Relaxed structures: MgSe

Biaxial strain was applied to MgSe in the (0001) plane. Positive strain is tensile. The atoms and the rest of the lattice relaxed, so that the only stress is the imposed one.

MgSe (P63/mmc), relaxed in r2SCAN (VASP):
{"group": "P6_3/mmc", "cell": {"a": 3.841, "c": 6.404}, "sites": [["Mg", "2a", 0, 0, 0], ["Se", "2c", "1/3", "2/3", 0.25]]}

MgSe (P63/mmc), relaxed in MS0 (VASP):
{"group": "P6_3/mmc", "cell": {"a": 3.852, "c": 6.379}, "sites": [["Mg", "2a", 0, 0, 0], ["Se", "2c", "1/3", "2/3", 0.25]]}

MgSe (P63/mmc), relaxed in r2SCAN+D3(BJ) (VASP):
{"group": "P6_3/mmc", "cell": {"a": 3.814, "c": 6.362}, "sites": [["Mg", "2a", 0, 0, 0], ["Se", "2c", "1/3", "2/3", 0.25]]}

MgSe (P63/mmc), relaxed in HSE12 (VASP):
{"group": "P6_3/mmc", "cell": {"a": 3.828, "c": 6.382}, "sites": [["Mg", "2a", 0, 0, 0], ["Se", "2c", "1/3", "2/3", 0.25]]}

MgSe (P63/mmc), relaxed in AM05 (SIESTA):
{"group": "P6_3/mmc", "cell": {"a": 3.861, "c": 6.449}, "sites": [["Mg", "2a", 0, 0, 0], ["Se", "2c", "1/3", "2/3", 0.25]]}

MgSe (P63/mmc), -1.5% biaxial strain in the (0001) plane, relaxed in r2SCAN (VASP):
{"group": "P6_3/mmc", "cell": {"a": 3.783, "c": 6.44}, "sites": [["Mg", "2a", 0, 0, 0], ["Se", "2c", "1/3", "2/3", 0.25]]}

MgSe (P63/mmc), -1.5% biaxial strain in the (0001) plane, relaxed in PBEsol (VASP):
{"group": "P6_3/mmc", "cell": {"a": 3.772, "c": 6.432}, "sites": [["Mg", "2a", 0, 0, 0], ["Se", "2c", "1/3", "2/3", 0.25]]}

MgSe (P63/mmc), -1.5% biaxial strain in the (0001) plane, relaxed in MS0 (VASP):
{"group": "P6_3/mmc", "cell": {"a": 3.794, "c": 6.418}, "sites": [["Mg", "2a", 0, 0, 0], ["Se", "2c", "1/3", "2/3", 0.25]]}

MgSe (P63/mmc), -1.5% biaxial strain in the (0001) plane, relaxed in r2SCAN+D3(BJ) (VASP):
{"group": "P6_3/mmc", "cell": {"a": 3.757, "c": 6.399}, "sites": [["Mg", "2a", 0, 0, 0], ["Se", "2c", "1/3", "2/3", 0.25]]}

MgSe (P63/mmc), -1.5% biaxial strain in the (0001) plane, relaxed in HSE06 (VASP):
{"group": "P6_3/mmc", "cell": {"a": 3.78, "c": 6.435}, "sites": [["Mg", "2a", 0, 0, 0], ["Se", "2c", "1/3", "2/3", 0.25]]}

MgSe (P63/mmc), -1.5% biaxial strain in the (0001) plane, relaxed in HSE12 (VASP):
{"group": "P6_3/mmc", "cell": {"a": 3.77, "c": 6.42}, "sites": [["Mg", "2a", 0, 0, 0], ["Se", "2c", "1/3", "2/3", 0.25]]}

MgSe (P63/mmc), -1.5% biaxial strain in the (0001) plane, relaxed in AM05 (SIESTA):
{"group": "P6_3/mmc", "cell": {"a": 3.803, "c": 6.486}, "sites": [["Mg", "2a", 0, 0, 0], ["Se", "2c", "1/3", "2/3", 0.25]]}

MgSe (P63/mmc), -0.75% biaxial strain in the (0001) plane, relaxed in r2SCAN (VASP):
{"group": "P6_3/mmc", "cell": {"a": 3.812, "c": 6.422}, "sites": [["Mg", "2a", 0, 0, 0], ["Se", "2c", "1/3", "2/3", 0.25]]}

MgSe (P63/mmc), -0.75% biaxial strain in the (0001) plane, relaxed in PBEsol (VASP):
{"group": "P6_3/mmc", "cell": {"a": 3.8, "c": 6.411}, "sites": [["Mg", "2a", 0, 0, 0], ["Se", "2c", "1/3", "2/3", 0.25]]}

MgSe (P63/mmc), -0.75% biaxial strain in the (0001) plane, relaxed in MS0 (VASP):
{"group": "P6_3/mmc", "cell": {"a": 3.823, "c": 6.398}, "sites": [["Mg", "2a", 0, 0, 0], ["Se", "2c", "1/3", "2/3", 0.25]]}

MgSe (P63/mmc), -0.75% biaxial strain in the (0001) plane, relaxed in r2SCAN+D3(BJ) (VASP):
{"group": "P6_3/mmc", "cell": {"a": 3.786, "c": 6.38}, "sites": [["Mg", "2a", 0, 0, 0], ["Se", "2c", "1/3", "2/3", 0.25]]}

MgSe (P63/mmc), -0.75% biaxial strain in the (0001) plane, relaxed in HSE06 (VASP):
{"group": "P6_3/mmc", "cell": {"a": 3.809, "c": 6.415}, "sites": [["Mg", "2a", 0, 0, 0], ["Se", "2c", "1/3", "2/3", 0.25]]}

MgSe (P63/mmc), -0.75% biaxial strain in the (0001) plane, relaxed in HSE12 (VASP):
{"group": "P6_3/mmc", "cell": {"a": 3.799, "c": 6.401}, "sites": [["Mg", "2a", 0, 0, 0], ["Se", "2c", "1/3", "2/3", 0.25]]}

MgSe (P63/mmc), -0.75% biaxial strain in the (0001) plane, relaxed in AM05 (SIESTA):
{"group": "P6_3/mmc", "cell": {"a": 3.832, "c": 6.467}, "sites": [["Mg", "2a", 0, 0, 0], ["Se", "2c", "1/3", "2/3", 0.25]]}

MgSe (P63/mmc), +0.75% biaxial strain in the (0001) plane, relaxed in r2SCAN (VASP):
{"group": "P6_3/mmc", "cell": {"a": 3.87, "c": 6.386}, "sites": [["Mg", "2a", 0, 0, 0], ["Se", "2c", "1/3", "2/3", 0.25]]}

MgSe (P63/mmc), +0.75% biaxial strain in the (0001) plane, relaxed in PBEsol (VASP):
{"group": "P6_3/mmc", "cell": {"a": 3.858, "c": 6.37}, "sites": [["Mg", "2a", 0, 0, 0], ["Se", "2c", "1/3", "2/3", 0.25]]}

MgSe (P63/mmc), +0.75% biaxial strain in the (0001) plane, relaxed in MS0 (VASP):
{"group": "P6_3/mmc", "cell": {"a": 3.881, "c": 6.361}, "sites": [["Mg", "2a", 0, 0, 0], ["Se", "2c", "1/3", "2/3", 0.25]]}

MgSe (P63/mmc), +0.75% biaxial strain in the (0001) plane, relaxed in r2SCAN+D3(BJ) (VASP):
{"group": "P6_3/mmc", "cell": {"a": 3.843, "c": 6.344}, "sites": [["Mg", "2a", 0, 0, 0], ["Se", "2c", "1/3", "2/3", 0.25]]}

MgSe (P63/mmc), +0.75% biaxial strain in the (0001) plane, relaxed in HSE06 (VASP):
{"group": "P6_3/mmc", "cell": {"a": 3.866, "c": 6.378}, "sites": [["Mg", "2a", 0, 0, 0], ["Se", "2c", "1/3", "2/3", 0.25]]}

MgSe (P63/mmc), +0.75% biaxial strain in the (0001) plane, relaxed in HSE12 (VASP):
{"group": "P6_3/mmc", "cell": {"a": 3.856, "c": 6.363}, "sites": [["Mg", "2a", 0, 0, 0], ["Se", "2c", "1/3", "2/3", 0.25]]}

MgSe (P63/mmc), +0.75% biaxial strain in the (0001) plane, relaxed in AM05 (SIESTA):
{"group": "P6_3/mmc", "cell": {"a": 3.89, "c": 6.429}, "sites": [["Mg", "2a", 0, 0, 0], ["Se", "2c", "1/3", "2/3", 0.25]]}

MgSe (P63/mmc), +1.5% biaxial strain in the (0001) plane, relaxed in r2SCAN (VASP):
{"group": "P6_3/mmc", "cell": {"a": 3.899, "c": 6.369}, "sites": [["Mg", "2a", 0, 0, 0], ["Se", "2c", "1/3", "2/3", 0.25]]}

MgSe (P63/mmc), +1.5% biaxial strain in the (0001) plane, relaxed in PBEsol (VASP):
{"group": "P6_3/mmc", "cell": {"a": 3.887, "c": 6.35}, "sites": [["Mg", "2a", 0, 0, 0], ["Se", "2c", "1/3", "2/3", 0.25]]}

MgSe (P63/mmc), +1.5% biaxial strain in the (0001) plane, relaxed in MS0 (VASP):
{"group": "P6_3/mmc", "cell": {"a": 3.91, "c": 6.343}, "sites": [["Mg", "2a", 0, 0, 0], ["Se", "2c", "1/3", "2/3", 0.25]]}

MgSe (P63/mmc), +1.5% biaxial strain in the (0001) plane, relaxed in r2SCAN+D3(BJ) (VASP):
{"group": "P6_3/mmc", "cell": {"a": 3.872, "c": 6.327}, "sites": [["Mg", "2a", 0, 0, 0], ["Se", "2c", "1/3", "2/3", 0.25]]}

MgSe (P63/mmc), +1.5% biaxial strain in the (0001) plane, relaxed in HSE06 (VASP):
{"group": "P6_3/mmc", "cell": {"a": 3.895, "c": 6.36}, "sites": [["Mg", "2a", 0, 0, 0], ["Se", "2c", "1/3", "2/3", 0.25]]}

MgSe (P63/mmc), +1.5% biaxial strain in the (0001) plane, relaxed in HSE12 (VASP):
{"group": "P6_3/mmc", "cell": {"a": 3.885, "c": 6.345}, "sites": [["Mg", "2a", 0, 0, 0], ["Se", "2c", "1/3", "2/3", 0.25]]}

MgSe (P63/mmc), +1.5% biaxial strain in the (0001) plane, relaxed in AM05 (SIESTA):
{"group": "P6_3/mmc", "cell": {"a": 3.919, "c": 6.41}, "sites": [["Mg", "2a", 0, 0, 0], ["Se", "2c", "1/3", "2/3", 0.25]]}

MgSe (P63/mmc), +1.5% biaxial strain in the (0001) plane, other dimensions held, relaxed in r2SCAN (VASP):
{"group": "P6_3/mmc", "cell": {"a": 3.899, "c": 6.404}, "sites": [["Mg", "2a", 0, 0, 0], ["Se", "2c", "1/3", "2/3", 0.25]]}

MgSe (P63/mmc), +1.5% biaxial strain in the (0001) plane, other dimensions held, relaxed in PBEsol (VASP):
{"group": "P6_3/mmc", "cell": {"a": 3.887, "c": 6.39}, "sites": [["Mg", "2a", 0, 0, 0], ["Se", "2c", "1/3", "2/3", 0.25]]}

MgSe (P63/mmc), +1.5% biaxial strain in the (0001) plane, other dimensions held, relaxed in MS0 (VASP):
{"group": "P6_3/mmc", "cell": {"a": 3.91, "c": 6.379}, "sites": [["Mg", "2a", 0, 0, 0], ["Se", "2c", "1/3", "2/3", 0.25]]}

MgSe (P63/mmc), +1.5% biaxial strain in the (0001) plane, other dimensions held, relaxed in r2SCAN+D3(BJ) (VASP):
{"group": "P6_3/mmc", "cell": {"a": 3.872, "c": 6.362}, "sites": [["Mg", "2a", 0, 0, 0], ["Se", "2c", "1/3", "2/3", 0.25]]}

MgSe (P63/mmc), +1.5% biaxial strain in the (0001) plane, other dimensions held, relaxed in HSE06 (VASP):
{"group": "P6_3/mmc", "cell": {"a": 3.895, "c": 6.396}, "sites": [["Mg", "2a", 0, 0, 0], ["Se", "2c", "1/3", "2/3", 0.25]]}

MgSe (P63/mmc), +1.5% biaxial strain in the (0001) plane, other dimensions held, relaxed in HSE12 (VASP):
{"group": "P6_3/mmc", "cell": {"a": 3.885, "c": 6.382}, "sites": [["Mg", "2a", 0, 0, 0], ["Se", "2c", "1/3", "2/3", 0.25]]}

MgSe (P63/mmc), +1.5% biaxial strain in the (0001) plane, other dimensions held, relaxed in AM05 (SIESTA):
{"group": "P6_3/mmc", "cell": {"a": 3.919, "c": 6.449}, "sites": [["Mg", "2a", 0, 0, 0], ["Se", "2c", "1/3", "2/3", 0.25]]}
